Crystal record: Y2HfTiZn12 (P-6m2)

This crystal was modelled from YZrZn6 (P-6m2) by replacing 50% of the Zr by Hf in an ordered pattern, then replacing Zr by Ti.

Method
VASP relaxed the cell in r2SCAN, with PBE PAW potentials (Ti_sv, Zn, Y_sv, Hf_pv), a 450 eV cutoff, Gaussian smearing of 0.1 eV. A copy was also relaxed with PBEsol (VASP) and the machine-learned potential MACE-MPA-0.

Computing times, on virtual CPUs of a shared Intel Xeon server
Method | k-points | One run
r2SCAN (VASP) | 6×6×4 | 4.2 min on 16 CPUs
PBEsol (VASP) | 6×6×4 | 4.2 min on 4 CPUs
OFR2 (VASP) | 6×6×4 | 4.8 min on 8 CPUs
rSCAN (VASP) | 6×6×4 | 6.9 min on 8 CPUs
MACE-MPA-0 | n/a | under 1 s on 1 CPU
One run is the wall time to compute the 16-atom cell from scratch, at fixed geometry with those k-points, plus any analysis of its bands, orbitals and charges, which differs between methods.

Optical values are for the mean permittivity over polarisations, from direct transitions, broadened by 0.1 eV or more, and lack excitons, local fields and phonons. They have a k-mesh of their own (8×8×6), which can leave them a few per cent off. Free electrons have Gaussian fillings of 0.2 eV here, and an assumed damping of 0.1 eV. In tests on known metals, the reflectance of orange or red light was typically 5 points off, but up to 30 in coloured ones such as copper and gold. In tests on known crystals, the index and extinction at 193 nm were typically 0.1 off, and at times 0.6. The density of states is a broadened average over interpolated bands, and can be 20% or more from the value at the Fermi level itself.

Structure
The crystal is hexagonal (P-6m2). Its primitive cell in POSCAR format:
Y2HfTiZn12
1.0
5.9392 0 0
-2.9696 5.1435 0
0 0 8.6743
Zn Y Hf Ti
12 2 1 1
Direct
0.5049 0.4951 0.9957
0.5049 0.4951 0.5043
0.9902 0.4951 0.9957
0.9902 0.4951 0.5043
0.5049 0.0098 0.9957
0.5049 0.0098 0.5043
0.8156 0.1844 0.25
0.8179 0.1821 0.75
0.3689 0.1844 0.25
0.3643 0.1821 0.75
0.8156 0.6311 0.25
0.8179 0.6357 0.75
0 0 0.0021
0 0 0.4979
0.3333 0.6667 0.25
0.3333 0.6667 0.75

Stability
At 0 K, MACE-MPA-0 finds no imaginary vibration in a supercell of 64 atoms.

Properties
Property | r2SCAN | PBEsol | MACE-MPA-0
Formation energy (eV/atom) | −0.248 | −0.236 | −0.232
Volume per atom (Å³) | 16.56 | 16.20 | 17.03
Reflectance at 589 nm (%) | 54.9 | 53.8 | n/a
Refractive index at 589 nm | 2.62 | 2.71 | n/a
Extinction coefficient at 193 nm | 2.43 | 2.44 | n/a
Bulk modulus (GPa) | n/a | n/a | 72
Density of states within 0.4 eV of E_F (states/eV per atom) | 0.44 | 0.46 | n/a

It has no band gap in r2SCAN.